Relaxed structures: WO3

Films of WO3 with (11-20) faces were cut to different thicknesses. Each has the bulk's composition, and bare surfaces. The in-plane lattice was held at the bulk's, and all atoms relaxed.

The (11-20) surface of WO3 (P6/mmm), 4.9 Å film, relaxed in PBEsol (GPAW):
16
Lattice="12.8038 0 0 0 3.8014 0 0 0 16.7037" pbc="T T F"
O 0 1.901 5.835
W 0 0 6.361
O 3.959 0 6.708
O 8.844 0 6.708
O 1.392 0 7.387
O 11.411 0 7.387
W 3.201 0 8.352
W 9.603 0 8.352
O 3.201 1.901 8.352
O 9.603 1.901 8.352
O 5.01 0 9.317
O 7.794 0 9.317
O 2.443 0 9.996
O 10.361 0 9.996
W 6.402 0 10.343
O 6.402 1.901 10.868

The (11-20) surface of WO3 (P6/mmm), 12.3 Å film, relaxed in PBEsol (GPAW):
40
Lattice="12.8038 0 0 0 3.8014 0 0 0 24.1112" pbc="T T F"
O 1.908 0 6.751
O 10.896 0 6.751
O 0 1.901 7.035
W 0 0 7.379
O 3.094 1.901 8.194
O 9.71 1.901 8.194
W 2.975 0 8.363
W 9.829 0 8.363
O 4.89 0 8.743
O 7.914 0 8.743
O 1.094 0 8.914
O 11.71 0 8.914
O 6.402 1.901 9.975
W 6.402 0 10.072
O 2.871 0 10.235
O 9.933 0 10.235
O 5.063 0 11.425
O 7.741 0 11.425
W 3.201 0 12.056
W 9.603 0 12.056
O 3.201 1.901 12.056
O 9.603 1.901 12.056
O 1.339 0 12.687
O 11.465 0 12.687
O 3.531 0 13.876
O 9.273 0 13.876
W 0 0 14.039
O 0 1.901 14.136
O 5.308 0 15.197
O 7.496 0 15.197
O 1.512 0 15.368
O 11.292 0 15.368
W 3.427 0 15.748
W 9.377 0 15.748
O 3.308 1.901 15.917
O 9.496 1.901 15.917
W 6.402 0 16.732
O 6.402 1.901 17.076
O 4.494 0 17.36
O 8.31 0 17.36
